Relaxed structures: GeSi4

In GeSi4, one Si atom in 24 (site 6 of 8) was replaced by Mg, Al or P. All runs used one cell of 30 atoms, in which the atoms and the lattice relaxed.

GeSi4 (Cm), relaxed in r2SCAN (VASP):
{"group": "Cm", "cell": {"a": 12.852, "b": 3.876, "c": 9.491, "beta": 119.49}, "sites": [["Ge", "2a", 0.1008, 0.5, 0.6507], ["Ge", "2a", 0.2995, 0.5, 0.4492], ["Si", "2a", 0.0004, 0, 0.4961], ["Si", "2a", 0.1002, 0.5, 0.9034], ["Si", "2a", 0.1969, 0, 0.296], ["Si", "2a", 0.1997, 0, 0.05], ["Si", "2a", 0.3037, 0.5, 0.7048], ["Si", "2a", 0.3989, 0, 0.0999], ["Si", "2a", 0.4013, 0, 0.8527], ["Si", "2a", 0.4986, 0.5, 0.2473]]}

Mg substituting for Si (site 6 of 8) in GeSi4 (Cm), 1 in 24, relaxed in r2SCAN (VASP):
30
Lattice="-6.473 -5.8237 0.0101 -6.473 5.8237 0.0101 4.7205 0 -8.3449" pbc="T T T"
Si -5.913 0 -7.892
Si 0.647 -2.11 -7.806
Si 0.647 2.11 -7.806
Si -3.505 -3.875 -7.513
Si -3.58 0 -7.474
Si -3.505 3.875 -7.513
Si -2.909 -1.946 -6.286
Si 3.522 0 -6.287
Si -2.909 1.946 -6.286
Si -7.108 0 -5.862
Si -0.583 -1.96 -5.834
Si -0.583 1.96 -5.834
Ge 0.065 0 -4.599
Ge -6.473 -1.91 -4.545
Ge -6.473 1.91 -4.545
Si -4.079 -1.92 -4.246
Si -10.524 0 -4.186
Si -4.079 1.92 -4.246
Ge -3.451 0 -3.004
Ge -3.534 -3.853 -2.927
Ge -3.534 3.853 -2.927
Si -1.12 0 -2.518
Si -7.647 -1.939 -2.438
Si -7.647 1.939 -2.438
Si -7.064 -3.892 -1.236
Si -7.257 0 -1.208
Si -7.064 3.892 -1.236
Si -4.727 -3.892 -0.816
Mg -4.726 0 -0.809
Si -4.727 3.892 -0.816

Mg substituting for Si (site 6 of 8) in GeSi4 (Cm), 1 in 24, relaxed in PBE (GPAW):
30
Lattice="-6.5304 -5.8744 0.0088 -6.5304 5.8744 0.0088 4.7607 0 -8.4187" pbc="T T T"
Si -5.967 0 -7.963
Si 0.653 -2.129 -7.878
Si 0.653 2.129 -7.878
Si -3.539 -3.907 -7.582
Si -3.539 3.907 -7.582
Si -3.618 0 -7.542
Si -2.934 -1.961 -6.35
Si 3.549 0 -6.352
Si -2.934 1.961 -6.35
Si -0.593 -1.978 -5.896
Si -7.18 0 -5.926
Si -0.593 1.978 -5.896
Ge -6.529 -1.925 -4.59
Ge 0.065 0 -4.641
Ge -6.529 1.925 -4.59
Si -4.108 -1.932 -4.294
Si -4.108 1.932 -4.294
Si -10.611 0 -4.234
Ge -3.564 -3.884 -2.955
Ge -3.494 0 -3.007
Ge -3.564 3.884 -2.955
Si -7.709 -1.958 -2.454
Si -1.127 0 -2.531
Si -7.709 1.958 -2.454
Si -7.124 -3.927 -1.244
Si -7.324 0 -1.216
Si -7.124 3.927 -1.244
Si -4.771 -3.929 -0.819
Mg -4.784 0 -0.792
Si -4.771 3.929 -0.819

Al substituting for Si (site 6 of 8) in GeSi4 (Cm), 1 in 24, relaxed in r2SCAN (VASP):
30
Lattice="-6.4468 -5.8248 -0.0108 -6.4468 5.8248 -0.0108 4.6747 0 -8.2799" pbc="T T T"
Si -5.893 0 -7.881
Si 0.596 -1.994 -7.842
Si 0.596 1.994 -7.842
Si -3.531 -3.869 -7.463
Si -3.563 0 -7.463
Si -3.531 3.869 -7.463
Si -2.921 -1.938 -6.254
Si -2.921 1.938 -6.254
Si 3.492 0 -6.242
Si -0.599 -1.953 -5.822
Si -7.082 0 -5.846
Si -0.599 1.953 -5.822
Ge -6.465 -1.928 -4.556
Ge 0.018 0 -4.57
Ge -6.465 1.928 -4.556
Si -4.085 -1.927 -4.208
Si -10.517 0 -4.191
Si -4.085 1.927 -4.208
Ge -3.528 -3.863 -2.91
Ge -3.489 0 -2.937
Ge -3.528 3.863 -2.91
Si -1.143 0 -2.468
Si -7.626 -1.939 -2.45
Si -7.626 1.939 -2.45
Si -7.031 -3.884 -1.24
Si -7.097 0 -1.239
Si -7.031 3.884 -1.24
Si -4.705 -3.889 -0.802
Al -4.71 0 -0.803
Si -4.705 3.889 -0.802

Al substituting for Si (site 6 of 8) in GeSi4 (Cm), 1 in 24, relaxed in PBE (GPAW):
30
Lattice="-6.5073 -5.8691 -0.0143 -6.5073 5.8691 -0.0143 4.7142 0 -8.3555" pbc="T T T"
Si -5.952 0 -7.957
Si 0.6 -2.009 -7.915
Si 0.6 2.009 -7.915
Si -3.572 -3.897 -7.537
Si -3.607 0 -7.537
Si -3.572 3.897 -7.537
Si -2.951 -1.952 -6.322
Si 3.52 0 -6.306
Si -2.951 1.952 -6.322
Si -0.614 -1.968 -5.886
Si -7.161 0 -5.915
Si -0.614 1.968 -5.886
Ge -6.528 -1.941 -4.603
Ge 0.017 0 -4.613
Ge -6.528 1.941 -4.603
Si -4.122 -1.94 -4.261
Si -4.122 1.94 -4.261
Si -10.614 0 -4.246
Ge -3.522 0 -2.957
Ge -3.559 -3.891 -2.938
Ge -3.559 3.891 -2.938
Si -7.695 -1.954 -2.467
Si -1.149 0 -2.483
Si -7.695 1.954 -2.467
Si -7.096 -3.913 -1.248
Si -7.161 0 -1.246
Si -7.096 3.913 -1.248
Si -4.754 -3.918 -0.807
Al -4.763 0 -0.804
Si -4.754 3.918 -0.807

P substituting for Si (site 6 of 8) in GeSi4 (Cm), 1 in 24, relaxed in r2SCAN (VASP) (doubtful):
30
Lattice="-6.407 -5.805 0.0022 -6.407 5.805 0.0022 4.6624 0 -8.2351" pbc="T T T"
Si 0.571 -1.926 -7.829
Si -5.812 0 -7.824
Si 0.571 1.926 -7.829
Si -3.509 -3.886 -7.411
Si -3.491 0 -7.405
Si -3.509 3.886 -7.411
Si -2.937 -1.937 -6.193
Si 3.499 0 -6.193
Si -2.937 1.937 -6.193
Si -0.623 -1.922 -5.806
Si -6.997 0 -5.799
Si -0.623 1.922 -5.806
Ge -6.406 -1.944 -4.549
Ge -0.022 0 -4.528
Ge -6.406 1.944 -4.549
Si 2.345 0 -4.152
Si -4.06 -1.958 -4.134
Si -4.06 1.958 -4.134
Ge -3.473 -3.889 -2.866
Ge -3.475 0 -2.893
Ge -3.473 3.889 -2.866
Si -7.522 -1.941 -2.431
Si -1.132 0 -2.404
Si -7.522 1.941 -2.431
Si -6.984 -3.867 -1.205
Si -6.966 0 -1.21
Si -6.984 3.867 -1.205
Si -4.675 -3.868 -0.8
P -4.675 0 -0.789
Si -4.675 3.868 -0.8

P substituting for Si (site 6 of 8) in GeSi4 (Cm), 1 in 24, relaxed in PBE (GPAW):
30
Lattice="-6.454 -5.8723 -0.0006 -6.454 5.8723 -0.0006 4.6931 0 -8.2969" pbc="T T T"
Si 0.57 -1.954 -7.895
Si -5.86 0 -7.893
Si 0.57 1.954 -7.895
Si -3.542 -3.931 -7.468
Si -3.523 0 -7.461
Si -3.542 3.931 -7.468
Si -2.964 -1.96 -6.251
Si 3.519 0 -6.25
Si -2.964 1.96 -6.251
Si -0.635 -1.946 -5.859
Si -7.055 0 -5.855
Si -0.635 1.946 -5.859
Ge -6.457 -1.966 -4.591
Ge -0.027 0 -4.568
Ge -6.457 1.966 -4.591
Si -4.085 -1.981 -4.172
Si 2.367 0 -4.189
Si -4.085 1.981 -4.172
Ge -3.498 -3.936 -2.887
Ge -3.502 0 -2.916
Ge -3.498 3.936 -2.887
Si -7.568 -1.963 -2.44
Si -1.135 0 -2.407
Si -7.568 1.963 -2.44
Si -7.036 -3.912 -1.212
Si -7.018 0 -1.221
Si -7.036 3.912 -1.212
Si -4.712 -3.915 -0.798
P -4.708 0 -0.788
Si -4.712 3.915 -0.798
